Crystal record: MnZnB (Cmmm)

MnZnB was modelled from MnGaB (Cmmm) by replacing Ga by Zn.

The geometry is from r2SCAN (our DFT code, 500 eV cutoff) under symmetry constraints. Single-point runs followed with PBEsol+SOC (VASP). Values from the hybrid HSE06 (our DFT code) and PBEsol (our DFT code) follow a separate relaxation.

Computing times, on virtual CPUs of a shared AMD EPYC server
Method | k-points | One run
r2SCAN (our DFT code) | 14×14×14 | 2.3 min on 2 CPUs
r2SCAN (GPAW) | 14×14×14 | not given
PBEsol (our DFT code) | 14×14×14 | 2.3 min on 1 CPU
PBEsol+SOC (VASP) | 14×14×14 | not given
r2SCAN+rVV10 (our DFT code) | 14×14×14 | 74 s on 2 CPUs
HSE06 (our DFT code) | 11×11×11 | 48 s on 16 CPUs
RPA@PBEsol (VASP) | n/a | not given
One run is the wall time to compute the 6-atom cell from scratch, at fixed geometry with those k-points, plus any analysis of its bands, orbitals and charges, which differs between methods. The RPA's time for a cell covers about twenty starts of its program, on the primitive cell and several k-meshes, which count as one run.

A machine-learned potential finds that this structure, once disturbed, distorts and gains at least 73 meV per atom. r2SCAN tends to overstate a metal's moments. The formation energy's elemental references include antiferromagnetic fcc Mn. HSE06 tends to make a metal's bands too wide and its moments too large, so a GGA is often nearer to measurement. The density of states is a broadened average over interpolated bands, and can be 20% or more from the value at the Fermi level itself. The spins were started parallel, and another order may lie lower.

data_MnZnB
_symmetry_space_group_name_H-M 'Cmmm'
_symmetry_Int_Tables_number 65
_cell_length_a 2.826
_cell_length_b 16.634
_cell_length_c 2.782
_cell_angle_alpha 90
_cell_angle_beta 90
_cell_angle_gamma 90
loop_
_atom_site_label
_atom_site_fract_x
_atom_site_fract_y
_atom_site_fract_z
B1 0 0.2811 0.5
Mn1 0 0.1808 0
Zn1 0 0.4243 0.5

Property | r2SCAN | HSE06 | PBEsol | PBEsol+SOC
Formation energy (eV/atom) | −0.081 | n/a | −0.224 | n/a
Spin moment per atom (μB) | 0.43 | 1.11 | 0.09 | 0.18
Volume per atom (Å³) | 10.90 | n/a | 10.66 | n/a
Density of states at E_F (states/eV per atom) | 0.40 | 0.28 | 0.64 | 0.66
Highest phonon at Γ (cm⁻¹) | n/a | n/a | 928 | n/a

It has no band gap in r2SCAN, and the states at the Fermi level are mainly Mn d. It has none in HSE06 either.

At 0 K, PBEsol finds it unstable against strain. The RPA's numerical error is about 5 meV per atom in a crystal with a clear gap and 15 in one without (40 in a magnetic metal), or at times three times that, so it doesn't resolve smaller differences. Its formation energies count from magnetic elements whose own energies can be 0.1 to 0.2 eV per atom off. In RPA@PBEsol (VASP), at the r2SCAN geometry and so with some strain energy, this crystal's formation energy from the elements is −0.146 eV/atom.